Relaxed structures: LiVF6

One point defect at a time was put into LiVF6: Li vacancy; F vacancy (site 1 of 2); He interstitial. The perfect cell has 32 atoms. Its lattice was held, and the atoms relaxed.

LiVF6 (C2/m), relaxed in r2SCAN (our DFT code):
{"group": "C2/m", "cell": {"a": 8.96, "b": 5.349, "c": 5.158, "beta": 125.09}, "sites": [["F", "4i", 0.2336, 0.5, 0.6391], ["F", "8j", 0.0469, 0.2649, 0.7814], ["Li", "2a", 0, 0, 0], ["V", "2d", 0, 0.5, 0.5]]}

LiVF6 (C2/m), relaxed in r2SCAN+D3(BJ)-ATM (our DFT code):
{"group": "C2/m", "cell": {"a": 8.861, "b": 5.331, "c": 5.092, "beta": 124.9}, "sites": [["F", "4i", 0.2338, 0.5, 0.6287], ["F", "8j", 0.0516, 0.2642, 0.7869], ["Li", "2a", 0, 0, 0], ["V", "2d", 0, 0.5, 0.5]]}

LiVF6 (C2/m), relaxed in PBEsol+U (SIESTA):
{"group": "C2/m", "cell": {"a": 8.979, "b": 5.39, "c": 5.171, "beta": 125.02}, "sites": [["F", "4i", 0.2328, 0.5, 0.6285], ["F", "8j", 0.0515, 0.2651, 0.7853], ["Li", "2a", 0, 0, 0], ["V", "2d", 0, 0.5, 0.5]]}

A neutral Li vacancy in LiVF6 (C2/m), 32-atom cell, spin-polarized, relaxed in r2SCAN (our DFT code):
{"group": "C2/m", "cell": {"a": 10.316, "b": 10.697, "c": 8.96, "beta": 125.09}, "sites": [["F", "4i", 0.1782, 0.5, 0.2646], ["F", "4i", 0.1927, 0, 0.2751], ["F", "8j", 0.1046, 0.3814, 0.4458], ["F", "8j", 0.1075, 0.1356, 0.9482], ["F", "8j", 0.1099, 0.3701, 0.9536], ["F", "8j", 0.1111, 0.1176, 0.4543], ["F", "8j", 0.183, 0.252, 0.767], ["Li", "2b", 0, 0.5, 0], ["Li", "4h", 0, 0.2496, 0.5], ["V", "4e", 0.25, 0.25, 0], ["V", "4i", 0.2486, 0.5, 0.5019]]}

A neutral Li vacancy in LiVF6 (C2/m), 32-atom cell, spin-polarized, relaxed in PBEsol (our DFT code):
{"group": "C2/m", "cell": {"a": 10.648, "b": 10.765, "c": 9.22, "beta": 125.26}, "sites": [["F", "4i", 0.1097, 0.5, 0.263], ["F", "4i", 0.1105, 0, 0.2722], ["F", "8j", 0.1084, 0.2477, 0.7647], ["F", "8j", 0.1424, 0.383, 0.5193], ["F", "8j", 0.1432, 0.3682, 0.0214], ["F", "8j", 0.1467, 0.1176, 0.5282], ["F", "8j", 0.1477, 0.1354, 0.0264], ["Li", "2b", 0, 0.5, 0], ["Li", "4h", 0, 0.2496, 0.5], ["V", "4e", 0.25, 0.25, 0], ["V", "4i", 0.2487, 0, 0.4987]]}

A neutral Li vacancy in LiVF6 (C2/m), 32-atom cell, spin-polarized, relaxed in r2SCAN+D3(BJ)-ATM (our DFT code):
{"group": "C2/m", "cell": {"a": 10.184, "b": 10.662, "c": 8.861, "beta": 124.9}, "sites": [["F", "4i", 0.1836, 0.5, 0.2656], ["F", "4i", 0.1978, 0, 0.2738], ["F", "8j", 0.1025, 0.381, 0.4424], ["F", "8j", 0.1051, 0.1352, 0.945], ["F", "8j", 0.1074, 0.3703, 0.9491], ["F", "8j", 0.1079, 0.1178, 0.4485], ["F", "8j", 0.1873, 0.2512, 0.7664], ["Li", "2b", 0, 0.5, 0], ["Li", "4h", 0, 0.2493, 0.5], ["V", "4e", 0.25, 0.25, 0], ["V", "4i", 0.2491, 0.5, 0.5033]]}

A neutral F vacancy (site 1 of 2) in LiVF6 (C2/m), 32-atom cell, spin-polarized, relaxed in r2SCAN (our DFT code):
31
Lattice="2.9747 5.3486 -4.2138 2.9747 -5.3486 -4.2138 -8.968 0 -0.0085" pbc="T T T"
F -3.552 -1.388 -7.159
F 0.833 -1.21 -7.199
F 0.833 1.21 -7.199
F -3.552 1.388 -7.159
V -4.494 -2.661 -6.336
V -4.494 2.661 -6.336
V 0.186 0 -6.046
F 3.444 -1.419 -5.557
F -1.046 -1.23 -5.644
F -1.046 1.23 -5.644
F 3.444 1.419 -5.557
F -3.382 -2.591 -4.952
F -3.382 2.591 -4.952
F 1.203 0 -4.68
Li -1.53 -2.687 -4.244
Li -5.829 0 -4.159
Li -1.53 2.687 -4.244
F -4.041 0 -3.582
F 0.361 -2.623 -3.489
F 0.361 2.623 -3.489
F -6.445 -1.446 -2.89
F -1.969 -1.256 -2.887
F -1.969 1.256 -2.887
F -6.445 1.446 -2.89
V -2.993 0 -2.142
F -3.996 -1.264 -1.39
F -3.996 1.264 -1.39
F 0.58 -1.393 -1.277
F 0.58 1.393 -1.277
F -1.947 0 -0.695
Li -0.188 0 -0.095

A neutral F vacancy (site 1 of 2) in LiVF6 (C2/m), 32-atom cell, spin-polarized, relaxed in PBEsol (our DFT code):
31
Lattice="3.0677 5.3827 -4.3511 3.0677 -5.3827 -4.3511 -9.2197 0 0.0115" pbc="T T T"
F 0.777 -1.206 -7.456
F 0.777 1.206 -7.456
F -3.741 -1.415 -7.424
F -3.741 1.415 -7.424
V -4.61 -2.687 -6.51
V -4.61 2.687 -6.51
V 0.207 0 -6.281
F -0.991 -1.214 -5.802
F -0.991 1.214 -5.802
F 3.664 -1.434 -5.661
F 3.664 1.434 -5.661
F -3.355 -2.622 -5.243
F -3.355 2.622 -5.243
F 1.33 0 -5.01
Li -1.57 -2.704 -4.364
Li -1.57 2.704 -4.364
Li -5.975 0 -4.252
F -4.271 0 -3.51
F 0.274 -2.628 -3.435
F 0.274 2.628 -3.435
F -6.745 -1.443 -3.027
F -2.137 -1.262 -3.049
F -2.137 1.262 -3.049
F -6.745 1.443 -3.027
V -3.072 0 -2.19
F -3.993 -1.267 -1.326
F -3.993 1.267 -1.326
F 0.703 -1.413 -1.232
F 0.703 1.413 -1.232
F -1.867 0 -0.87
Li -0.19 0 -0.104

A neutral F vacancy (site 1 of 2) in LiVF6 (C2/m), 32-atom cell, spin-polarized, relaxed in r2SCAN+D3(BJ)-ATM (our DFT code):
31
Lattice="2.9409 5.3309 -4.1568 2.9409 -5.3309 -4.1568 -8.8858 0 -0.0224" pbc="T T T"
F -3.502 -1.376 -7.061
F 0.844 -1.208 -7.095
F 0.844 1.208 -7.095
F -3.502 1.376 -7.061
V -4.464 -2.651 -6.267
V -4.464 2.651 -6.267
V 0.172 0 -5.959
F -1.07 -1.227 -5.591
F -1.07 1.227 -5.591
F 3.372 -1.411 -5.498
F 3.372 1.411 -5.498
F -3.387 -2.587 -4.854
F -3.387 2.587 -4.854
F 1.151 0 -4.568
Li -1.521 -2.678 -4.197
Li -1.521 2.678 -4.197
Li -5.778 0 -4.12
F -3.976 0 -3.587
F 0.378 -2.619 -3.492
F 0.378 2.619 -3.492
F -6.362 -1.441 -2.857
F -6.362 1.441 -2.857
F -1.923 -1.254 -2.841
F -1.923 1.254 -2.841
V -2.964 0 -2.122
F -3.984 -1.264 -1.398
F -3.984 1.264 -1.398
F 0.544 -1.382 -1.279
F 0.544 1.382 -1.279
F -1.959 0 -0.648
Li -0.186 0 -0.09

A neutral He interstitial in LiVF6 (C2/m), 32-atom cell, relaxed in r2SCAN (our DFT code):
33
Lattice="2.9747 5.3486 -4.2138 2.9747 -5.3486 -4.2138 -8.968 0 -0.0085" pbc="T T T"
Li -3.019 0 -8.419
F -1.178 0 -7.698
He 2.969 0 -7.324
F -3.555 -1.409 -7.101
F 0.904 -1.267 -7.115
F 0.904 1.267 -7.115
F -3.555 1.409 -7.101
V -4.507 -2.688 -6.31
V -0.055 0 -6.318
V -4.507 2.688 -6.31
F 3.491 -1.458 -5.46
F -1.027 -1.255 -5.52
F -1.027 1.255 -5.52
F 3.491 1.458 -5.46
F 1.089 0 -4.953
F -3.364 -2.705 -4.949
F -3.364 2.705 -4.949
Li -1.5 -2.701 -4.228
Li 2.96 0 -4.204
Li -1.5 2.701 -4.228
F 0.353 -2.679 -3.461
F -4.133 0 -3.5
F 0.353 2.679 -3.461
F -2.031 -1.266 -2.971
F -2.031 1.266 -2.971
F -6.509 -1.415 -2.909
F -6.509 1.415 -2.909
V -2.971 0 -2.156
F 0.52 -1.393 -1.307
F -3.922 -1.249 -1.314
F -3.922 1.249 -1.314
F 0.52 1.393 -1.307
F -1.775 0 -0.845

A neutral He interstitial in LiVF6 (C2/m), 32-atom cell, relaxed in PBEsol (our DFT code):
33
Lattice="3.0677 5.3827 -4.3511 3.0677 -5.3827 -4.3511 -9.2197 0 0.0115" pbc="T T T"
Li 6.125 0 -8.691
F -1.336 0 -7.722
He 3.07 0 -7.599
F -3.769 -1.439 -7.424
F 0.818 -1.263 -7.441
F 0.818 1.263 -7.441
F -3.769 1.439 -7.424
V -0.029 0 -6.515
F 3.753 -1.456 -5.575
F -0.88 -1.258 -5.589
F -0.88 1.258 -5.589
F 3.753 1.456 -5.575
F -3.305 -2.713 -5.302
F 1.286 0 -5.314
F -3.305 2.713 -5.302
Li 3.063 0 -4.352
Li -1.538 -2.704 -4.346
Li -1.538 2.704 -4.346
F 0.227 -2.681 -3.371
F -4.386 0 -3.384
F 0.227 2.681 -3.371
F -6.831 -1.424 -3.083
F -2.228 -1.262 -3.12
F -2.228 1.262 -3.12
F -6.831 1.424 -3.083
V -7.684 -2.677 -2.152
V -3.067 0 -2.19
V -7.684 2.677 -2.152
F -3.91 -1.256 -1.251
F -3.91 1.256 -1.251
F 0.682 -1.417 -1.245
F 0.682 1.417 -1.245
F -1.736 0 -1.01

A neutral He interstitial in LiVF6 (C2/m), 32-atom cell, relaxed in r2SCAN+D3(BJ)-ATM (our DFT code):
33
Lattice="2.9409 5.3309 -4.1568 2.9409 -5.3309 -4.1568 -8.8858 0 -0.0224" pbc="T T T"
Li -3.001 0 -8.316
F -1.146 0 -7.653
He 2.93 0 -7.211
F -3.506 -1.397 -6.995
F 0.913 -1.269 -7.003
F 0.913 1.269 -7.003
F -3.506 1.397 -6.995
V -4.477 -2.68 -6.236
V -0.067 0 -6.238
V -4.477 2.68 -6.236
F -1.063 -1.254 -5.472
F -1.063 1.254 -5.472
F 3.412 -1.459 -5.394
F 3.412 1.459 -5.394
F -3.374 -2.698 -4.842
F 1.034 0 -4.839
F -3.374 2.698 -4.842
Li -1.491 -2.698 -4.182
Li -1.491 2.698 -4.182
Li 2.924 0 -4.144
F 0.379 -2.674 -3.465
F -4.064 0 -3.521
F 0.379 2.674 -3.465
F -6.418 -1.408 -2.861
F -1.981 -1.267 -2.929
F -1.981 1.267 -2.929
F -6.418 1.408 -2.861
V -2.942 0 -2.144
F 0.481 -1.381 -1.313
F -3.916 -1.247 -1.326
F -3.916 1.247 -1.326
F 0.481 1.381 -1.313
F -1.778 0 -0.807
